Relaxed structures: Cd2ZnS2Se

Biaxial strain was applied to Cd2ZnS2Se in the (010) plane. Positive strain is tensile. Indices refer to the conventional cell of the ordered crystal (Imm2). On the tetragonal axes of the simpler crystal in which S and Se aren't told apart, (010) is of the type {100}. The atoms and the rest of the lattice relaxed, so that the only stress is the imposed one.

Cd2ZnS2Se (Imm2), relaxed in PBE (VASP):
{"group": "Imm2", "cell": {"a": 4.112, "b": 4.146, "c": 17.728}, "sites": [["Cd", "2a", 0, 0, 0.666], ["Cd", "2a", 0, 0, 0.9946], ["S", "2b", 0, 0.5, 0.5808], ["S", "2b", 0, 0.5, 0.9092], ["Se", "2b", 0, 0.5, 0.2608], ["Zn", "2a", 0, 0, 0.3386]]}

Cd2ZnS2Se (Imm2), relaxed in PBEsol (GPAW):
{"group": "Imm2", "cell": {"a": 4.033, "b": 4.068, "c": 17.389}, "sites": [["Cd", "2b", 0, 0.5, 0.6658], ["Cd", "2b", 0, 0.5, 0.9946], ["S", "2a", 0, 0, 0.5809], ["S", "2a", 0, 0, 0.9093], ["Se", "2a", 0, 0, 0.2607], ["Zn", "2b", 0, 0.5, 0.3387]]}

Cd2ZnS2Se (Imm2), relaxed in LDA (CP2K):
{"group": "Imm2", "cell": {"a": 4.009, "b": 4.046, "c": 17.322}, "sites": [["Cd", "2a", 0, 0, 0.6665], ["Cd", "2a", 0, 0, 0.9944], ["S", "2b", 0, 0.5, 0.581], ["S", "2b", 0, 0.5, 0.9083], ["Se", "2b", 0, 0.5, 0.2611], ["Zn", "2a", 0, 0, 0.3385]]}

Cd2ZnS2Se (Imm2), -0.8% biaxial strain in the (010) plane, relaxed in PBE (VASP):
{"group": "Imm2", "cell": {"a": 4.079, "b": 4.176, "c": 17.586}, "sites": [["Cd", "2a", 0, 0, 0.6654], ["Cd", "2a", 0, 0, 0.994], ["S", "2b", 0, 0.5, 0.5813], ["S", "2b", 0, 0.5, 0.9096], ["Se", "2b", 0, 0.5, 0.2614], ["Zn", "2a", 0, 0, 0.3383]]}

Cd2ZnS2Se (Imm2), -0.8% biaxial strain in the (010) plane, relaxed in PBEsol (GPAW):
{"group": "Imm2", "cell": {"a": 4.001, "b": 4.099, "c": 17.251}, "sites": [["Cd", "2a", 0, 0, 0.6652], ["Cd", "2a", 0, 0, 0.994], ["S", "2b", 0, 0.5, 0.5814], ["S", "2b", 0, 0.5, 0.9098], ["Se", "2b", 0, 0.5, 0.2613], ["Zn", "2a", 0, 0, 0.3383]]}

Cd2ZnS2Se (Imm2), -0.8% biaxial strain in the (010) plane, relaxed in LDA (CP2K):
{"group": "Imm2", "cell": {"a": 3.977, "b": 4.077, "c": 17.183}, "sites": [["Cd", "2a", 0, 0, 0.6659], ["Cd", "2a", 0, 0, 0.9938], ["S", "2b", 0, 0.5, 0.5816], ["S", "2b", 0, 0.5, 0.9088], ["Se", "2b", 0, 0.5, 0.2618], ["Zn", "2a", 0, 0, 0.3381]]}

Cd2ZnS2Se (Imm2), -1.6% biaxial strain in the (010) plane, relaxed in PBE (VASP):
{"group": "Imm2", "cell": {"a": 4.046, "b": 4.206, "c": 17.444}, "sites": [["Cd", "2a", 0, 0, 0.6648], ["Cd", "2a", 0, 0, 0.9934], ["S", "2b", 0, 0.5, 0.5818], ["S", "2b", 0, 0.5, 0.91], ["Se", "2b", 0, 0.5, 0.262], ["Zn", "2a", 0, 0, 0.338]]}

Cd2ZnS2Se (Imm2), -1.6% biaxial strain in the (010) plane, relaxed in PBEsol (GPAW):
{"group": "Imm2", "cell": {"a": 3.969, "b": 4.131, "c": 17.112}, "sites": [["Cd", "2a", 0, 0, 0.6645], ["Cd", "2a", 0, 0, 0.9933], ["S", "2b", 0, 0.5, 0.5819], ["S", "2b", 0, 0.5, 0.9103], ["Se", "2b", 0, 0.5, 0.262], ["Zn", "2a", 0, 0, 0.3379]]}

Cd2ZnS2Se (Imm2), -1.6% biaxial strain in the (010) plane, relaxed in LDA (CP2K):
{"group": "Imm2", "cell": {"a": 3.945, "b": 4.11, "c": 17.045}, "sites": [["Cd", "2b", 0, 0.5, 0.6653], ["Cd", "2b", 0, 0.5, 0.9931], ["S", "2a", 0, 0, 0.5821], ["S", "2a", 0, 0, 0.9094], ["Se", "2a", 0, 0, 0.2624], ["Zn", "2b", 0, 0.5, 0.3377]]}

Cd2ZnS2Se (Imm2), -2.4% biaxial strain in the (010) plane, relaxed in PBE (VASP):
{"group": "Imm2", "cell": {"a": 4.013, "b": 4.238, "c": 17.302}, "sites": [["Cd", "2b", 0, 0.5, 0.6642], ["Cd", "2b", 0, 0.5, 0.9927], ["S", "2a", 0, 0, 0.5823], ["S", "2a", 0, 0, 0.9106], ["Se", "2a", 0, 0, 0.2627], ["Zn", "2b", 0, 0.5, 0.3376]]}

Cd2ZnS2Se (Imm2), -2.4% biaxial strain in the (010) plane, relaxed in PBEsol (GPAW):
{"group": "Imm2", "cell": {"a": 3.937, "b": 4.165, "c": 16.973}, "sites": [["Cd", "2b", 0, 0.5, 0.6638], ["Cd", "2b", 0, 0.5, 0.9926], ["S", "2a", 0, 0, 0.5826], ["S", "2a", 0, 0, 0.9109], ["Se", "2a", 0, 0, 0.2627], ["Zn", "2b", 0, 0.5, 0.3375]]}

Cd2ZnS2Se (Imm2), -2.4% biaxial strain in the (010) plane, relaxed in LDA (CP2K):
{"group": "Imm2", "cell": {"a": 3.913, "b": 4.143, "c": 16.906}, "sites": [["Cd", "2b", 0, 0.5, 0.6646], ["Cd", "2b", 0, 0.5, 0.9924], ["S", "2a", 0, 0, 0.5827], ["S", "2a", 0, 0, 0.91], ["Se", "2a", 0, 0, 0.2631], ["Zn", "2b", 0, 0.5, 0.3372]]}

Cd2ZnS2Se (Imm2), -2.4% biaxial strain in the (010) plane, other dimensions held, relaxed in PBE (VASP):
{"group": "Imm2", "cell": {"a": 4.013, "b": 4.146, "c": 17.302}, "sites": [["Cd", "2b", 0, 0.5, 0.665], ["Cd", "2b", 0, 0.5, 0.9935], ["S", "2a", 0, 0, 0.5817], ["S", "2a", 0, 0, 0.9098], ["Se", "2a", 0, 0, 0.262], ["Zn", "2b", 0, 0.5, 0.3381]]}

Cd2ZnS2Se (Imm2), -2.4% biaxial strain in the (010) plane, other dimensions held, relaxed in PBEsol (GPAW):
{"group": "Imm2", "cell": {"a": 3.937, "b": 4.068, "c": 16.973}, "sites": [["Cd", "2b", 0, 0.5, 0.6648], ["Cd", "2b", 0, 0.5, 0.9934], ["S", "2a", 0, 0, 0.5818], ["S", "2a", 0, 0, 0.91], ["Se", "2a", 0, 0, 0.2619], ["Zn", "2b", 0, 0.5, 0.3381]]}

Cd2ZnS2Se (Imm2), -2.4% biaxial strain in the (010) plane, other dimensions held, relaxed in LDA (CP2K):
{"group": "Imm2", "cell": {"a": 3.913, "b": 4.045, "c": 16.906}, "sites": [["Cd", "2b", 0, 0.5, 0.6655], ["Cd", "2b", 0, 0.5, 0.9933], ["S", "2a", 0, 0, 0.5819], ["S", "2a", 0, 0, 0.9091], ["Se", "2a", 0, 0, 0.2623], ["Zn", "2b", 0, 0.5, 0.3379]]}
